Li2SnSe3 (Imm2)

Li2SnSe3 was modelled from Cu2GeSe3 (Imm2) by replacing Cu by Li, then replacing Ge by Sn.

Method
Structure relaxed by HSE06 in our DFT code. Relaxed separately: r2SCAN (our DFT code), the machine-learned potential SevenNet-0 and LAK (VASP).

Computing times, on virtual CPUs of a shared AMD EPYC server
Method | k-points | One run
HSE06 (our DFT code) | 4×4×4 | 84 s on 1 CPU
r2SCAN (our DFT code) | 6×6×6 | 55 s on 1 CPU
LAK (VASP) | 6×6×6 | not given
B3LYP (our DFT code) | 4×4×4 | 92 s on 1 CPU
SevenNet-0 | n/a | under 1 s on 1 CPU
One run is the wall time to compute the 6-atom cell from scratch, at fixed geometry with those k-points, plus any analysis of its bands, orbitals and charges, which differs between methods. Semilocal runs correct the energies, forces and stresses of HSE06 (our DFT code) and B3LYP (our DFT code) for a coarse k-mesh, and a single run's time leaves them out.

The HSE06 k-mesh is coarse, which can put its gap about 0.05 eV off.

Structure
The crystal is orthorhombic, Imm2 (No. 44), with a = 4.104 Å, b = 12.515 Å, c = 5.988 Å. Its sites are Li 4d (0, 0.3293, 0.998); Sn 2a (0, 0, 0.036); Se 2b (0, 1/2, 0.263), 4d (0, 0.1679, 0.256). Li has 4 Se at 2.51 to 2.66 Å; Sn has 4 Se at 2.48 to 2.63 Å.

Stability
At 0 K, HSE06 finds no imaginary vibration at the zone centre, though SG4 in the program VASP finds almost no stiffness against one strain.

Properties
Property | HSE06 | r2SCAN | SevenNet-0 | LAK
Band gap (eV) | 1.92 | 1.37 | n/a | 1.56
Formation energy (eV/atom) | −0.928 | −0.957 | −0.838 | −0.949
Volume per atom (Å³) | 25.63 | 25.62 | 26.09 | 26.27
Bulk modulus (GPa) | n/a | n/a | 25 | n/a
Harmonic-mean hole mass (m_e) | n/a | 1.13 | n/a | 1.23
Shear modulus (GPa) | n/a | n/a | 9 | n/a
Debye temperature from elasticity (K) | n/a | n/a | 174 | n/a
Highest TO phonon at Γ (cm⁻¹) | 350 | 353 | 295 | n/a

In HSE06 the gap is indirect.